Computed properties of AuBi8Sb (C222)

This crystal was modelled from AuSn8Sb (C222; itself made from AuSn4 by substitution) by replacing Sn by Bi.

The geometry is from PBE (VASP, 450 eV cutoff) under symmetry constraints. Values from the machine-learned potential SevenNet-l3i5 follow a separate relaxation.

Computing times, on virtual CPUs of a shared server
Method | k-points | One run
PBE (VASP) | 6×6×5 | 2.7 min on 4 CPUs
SCAN (VASP) | 6×6×5 | 7.8 min on 2 CPUs
SevenNet-l3i5 | n/a | under 1 s on 1 CPU
One run is the wall time to compute the 10-atom cell from scratch, at fixed geometry with those k-points, plus any analysis of its bands, orbitals and charges, which differs between methods.

A machine-learned potential finds that this structure, once disturbed, distorts and gains at least 19 meV per atom. The density of states is a broadened average over interpolated bands, and can be 20% or more from the value at the Fermi level itself.

Formation energy (eV/atom): PBE gives 0.083, SevenNet-l3i5 gives 0.063
Volume per atom (Å³): PBE gives 32.37, SevenNet-l3i5 gives 32.20
Density of states at E_F (states/eV per atom): PBE gives 0.58

It has no band gap in PBE, and the states at the Fermi level are mainly Bi p.

At 0 K, local-orbital PBEsol in the program SIESTA finds no imaginary vibration at the zone centre, though SevenNet-l3i5 finds a vibration that is very soft or unstable. In PBE it is unstable against its elements.

Orthorhombic, C222 (No. 21), with a = 6.868 Å, b = 13.401 Å, c = 7.034 Å
Bi 8l (0.342, 0.1391, 0.173), 8l (0.192, 0.1374, 0.644)
Sb 2a (0, 0, 0)
Au 2c (0, 1/2, 1/2)